Relaxed structures: BaPd2PSb

In BaPd2PSb, a fraction x of the P atoms was replaced by N. Every composition used one cell of 20 atoms with 4 of these sites, and the atoms and the lattice relaxed.

Ba2Pd4PNSb2 (P4mm), relaxed in PBEsol (VASP):
{"group": "P4mm", "cell": {"a": 5.999, "c": 6.007}, "sites": [["Ba", "2c", 0, 0.5, 0.0362], ["N", "1b", 0.5, 0.5, 0.3325], ["P", "1a", 0, 0, 0.2824], ["Pd", "4d", 0.2557, 0.2557, 0.4612], ["Sb", "1a", 0, 0, 0.7277], ["Sb", "1b", 0.5, 0.5, 0.74]]}

BaPd2NSb (P4mm), relaxed in PBEsol (VASP):
{"group": "P4mm", "cell": {"a": 3.79, "c": 7.159}, "sites": [["Ba", "1a", 0, 0, 0.898], ["N", "1b", 0.5, 0.5, 0.7341], ["Pd", "2c", 0, 0.5, 0.5404], ["Sb", "1b", 0.5, 0.5, 0.2872]]}
